Ti7W5 (Cmmm)

This crystal was modelled from Ta7W5 (Cmmm) by replacing Ta by Ti.

The geometry is from r2SCAN (VASP, 500 eV cutoff) under symmetry constraints. Values from PBEsol (Quantum ESPRESSO) and the machine-learned potential PET-OMat-S follow a separate relaxation.

Computing times, on virtual CPUs of a shared Intel Xeon server
Method | k-points | One run
r2SCAN (VASP) | 5×5×9 | not given
r2SCAN (GPAW) | 5×5×9 | 21 min on 8 CPUs
PBEsol (Quantum ESPRESSO) | 5×5×9 | not given
PET-OMat-S | n/a | under 1 s on 1 CPU
One run is the wall time to compute the 12-atom cell from scratch, at fixed geometry with those k-points, plus any analysis of its bands, orbitals and charges, which differs between methods.

The density of states is a broadened average over interpolated bands, and can be 20% or more from the value at the Fermi level itself.

data_Ti7W5
_symmetry_space_group_name_H-M 'Cmmm'
_symmetry_Int_Tables_number 65
_cell_length_a 6.439
_cell_length_b 19.139
_cell_length_c 3.202
_cell_angle_alpha 90
_cell_angle_beta 90
_cell_angle_gamma 90
loop_
_atom_site_label
_atom_site_fract_x
_atom_site_fract_y
_atom_site_fract_z
Ti1 0 0 0
Ti2 0 0.1679 0
Ti3 0.2728 0.0823 0.5
W1 0 0.5 0
W2 0.25 0.25 0.5
W3 0 0.328 0

Formation energy (eV/atom): r2SCAN gives 0.032, PBEsol gives 0.006, PET-OMat-S gives 0.013
Volume per atom (Å³): r2SCAN gives 16.44, PBEsol gives 15.94, PET-OMat-S gives 16.57
Bulk modulus (GPa): PET-OMat-S gives 153
Density of states within 0.4 eV of E_F (states/eV per atom): r2SCAN gives 1.32, PBEsol gives 1.38

It has no band gap in r2SCAN, and the states at the Fermi level are mainly Ti d and W d.

At 0 K, PET-OMat-S finds no imaginary vibration in a supercell of 48 atoms. In r2SCAN it is unstable against its elements.